InGa5Te4 (Cm)

This crystal was built from In3Te2 (R-3m) by replacing 83.3% of the In by Ga in an ordered pattern.

The DFT code relaxed the cell in r2SCAN, with the DFT code's soft PAW datasets, plane waves to 500 eV, Gaussian smearing of 0.1 eV. A copy was also relaxed with PBEsol and the machine-learned potential MACE-MPA-0.

Computing times, on virtual CPUs of a shared AMD EPYC server
Method | k-points | One run
r2SCAN | 8×5×8 | 3.5 min on 2 CPUs
PBEsol | 8×5×8 | 3.4 min on 1 CPU
MACE-MPA-0 | n/a | under 1 s on 1 CPU
One run is the wall time to compute the 10-atom cell from scratch, at fixed geometry with those k-points, plus any analysis of its bands, orbitals and charges, which differs between methods.

The density of states is a broadened average over interpolated bands, and can be 20% or more from the value at the Fermi level itself.

The crystal is monoclinic (Cm). Its primitive cell in POSCAR format:
InGa5Te4
1.0
2.0696 3.5847 0
-6.2371 3.601 -0.0013
0.0061 -2.3933 8.6897
Ga In Te
5 1 4
Direct
0.0006 0.9973 0.0011
0.5004 0.5024 0.0008
0.3054 0.106 0.6108
0.8008 0.5934 0.6015
0.2001 0.4004 0.4002
0.7044 0.904 0.4088
0.6031 0.21 0.2062
0.0994 0.691 0.1989
0.893 0.2989 0.786
0.3928 0.7967 0.7855

Property | r2SCAN | PBEsol | MACE-MPA-0
Formation energy (eV/atom) | −0.185 | −0.174 | −0.227
Volume per atom (Å³) | 25.90 | 24.88 | 26.77
Bulk modulus (GPa) | n/a | 43 | 27
Density of states within 0.4 eV of E_F (states/eV per atom) | 0.30 | 0.32 | n/a
Shear modulus (GPa) | n/a | 25 | 17
Debye temperature from elasticity (K) | n/a | 223 | 188

It has no band gap in r2SCAN, and the states at the Fermi level are mainly Te p and Ga s.

At 0 K, r2SCAN finds no imaginary vibration at the zone centre. Its r2SCAN energy of mixing from In3Te2 and Ga3Te2 in the R-3m structure is +5 meV/atom.